LaInV2O8 (I-4m2)

LaInV2O8 was modelled from YVO4 (I41/amd) by replacing 50% of the Y by La in an ordered pattern, then replacing Y by In.

PBEsol: plane-wave DFT (VASP), gave the structure
G0W0@PBE: many-body GW (VASP), at the PBEsol geometry
PBE+U: plane-wave DFT (GPAW; U = 3.25 eV on V 3d), at the PBEsol geometry

Computing times, on virtual CPUs of a shared server
Method | k-points | One run
PBEsol (VASP) | 5×5×5 | not given
PBE+U (GPAW) | 5×5×5 | 4.5 min on 2 CPUs
r2SCAN (VASP) | 5×5×5 | not given
G0W0@PBE (VASP) | 2×2×2 | not given
One run is the wall time to compute the 12-atom cell from scratch, at fixed geometry with those k-points, plus any analysis of its bands, orbitals and charges, which differs between methods.

A machine-learned potential finds that this structure, once disturbed, distorts and gains at least 13 meV per atom. The G0W0@PBE gap is rough, as its k-mesh is coarse.

The crystal is tetragonal (I-4m2). Its primitive cell in POSCAR format:
LaInV2O8
1.0
0 3.1937 -5.0555
0 3.1937 5.0555
5.0555 -3.1937 0
O V La In
8 2 1 1
Direct
0.0731 0.7522 0.6791
0.5261 0.3352 0.1908
0.1444 0.3352 0.8092
0.0731 0.3939 0.3209
0.6061 0.9269 0.6791
0.6648 0.8556 0.1908
0.6648 0.4739 0.8092
0.2478 0.9269 0.3209
0.5 0.5 0
0.25 0.75 0.5
0 0 0
0.75 0.25 0.5

Property | Method and value
Band gap (eV) | PBEsol gives 2.33, G0W0@PBE gives 4.01, PBE+U gives 2.59
Formation energy (eV/atom) | PBEsol gives −2.537
Volume per atom (Å³) | PBEsol gives 13.60
Harmonic-mean electron mass (m_e) | PBEsol gives 1.580

In PBEsol the gap is nearly direct; the valence edge is mainly O p; the conduction edge is mainly V d and In s.

At 0 K, the machine-learned potential PET-MAD-S 1.6 finds it unstable, with imaginary vibration at the zone centre (down to 81i cm⁻¹).